Trigonal Y3Ag3ZrTe8 from first principles

Y3Ag3ZrTe8 was modelled from Y3In3ZrTe8 (R-3m) by replacing In by Ag.

Method
The geometry is from r2SCAN (our DFT code, 500 eV cutoff) under symmetry constraints. Single-point runs followed with the hybrid HSE06 (VASP). Values from PBEsol (our DFT code) follow a separate relaxation.

Computing times, on virtual CPUs of a shared AMD EPYC server
Method | k-points | One run
r2SCAN (our DFT code) | 4×4×4 | 43 s on 2 CPUs
r2SCAN (VASP) | 4×4×4 | not given
PBEsol (our DFT code) | 4×4×4 | 43 s on 1 CPU
r2SCAN+SOC (our DFT code) | 4×4×4 | 2 min on 4 CPUs
rMS-RPBEl (VASP) | 4×4×4 | not given
B1WC (VASP) | 2×2×2 | not given
HSE06 (VASP) | 2×2×2 | not given
One run is the wall time to compute the 15-atom cell from scratch, at fixed geometry with those k-points, plus any analysis of its bands, orbitals and charges, which differs between methods. Semilocal runs correct the energies, forces and stresses of HSE06 (VASP) for a coarse k-mesh, and a single run's time leaves them out.

A machine-learned potential finds that this structure, once disturbed, distorts and gains at least 57 meV per atom. Spin-orbit coupling is left out of the properties listed below, though the crystal holds Te. The HSE06 k-mesh is coarse, which can put its gap about 0.1 eV off.

Properties
Property | r2SCAN | HSE06 | PBEsol
Band gap (eV) | 0.66 | 1.05 | 0.14
Formation energy (eV/atom) | −1.030 | n/a | −0.808
Volume per atom (Å³) | 30.78 | n/a | 29.10
Bulk modulus (GPa) | n/a | n/a | 49
Harmonic-mean electron mass (m_e) | 0.525 | n/a | n/a

In r2SCAN the gap is indirect; the valence edge is mainly Te p; the conduction edge is mainly Zr d and Y d.

Stability
At 0 K, PBEsol finds it unstable, with imaginary vibration at the zone centre (down to 45i cm⁻¹).

Structure
The crystal is trigonal (R-3m). Its primitive cell in extended XYZ format, in Å:
15
Lattice="4.3329 2.5016 7.0992 -4.3329 2.5016 7.0992 0 -5.0033 7.0992" pbc="T T T"
Y 0 -2.502 3.55
Y 2.166 1.251 3.55
Y -2.166 1.251 3.55
Zr 0 0 10.649
Ag 0 2.502 7.099
Ag -2.166 -1.251 7.099
Ag 2.166 -1.251 7.099
Te 0 0 5.364
Te 0 0 15.933
Te 2.079 -1.201 12.376
Te -2.079 1.201 8.922
Te 0 2.401 12.376
Te 0 -2.401 8.922
Te -2.079 -1.201 12.376
Te 2.079 1.201 8.922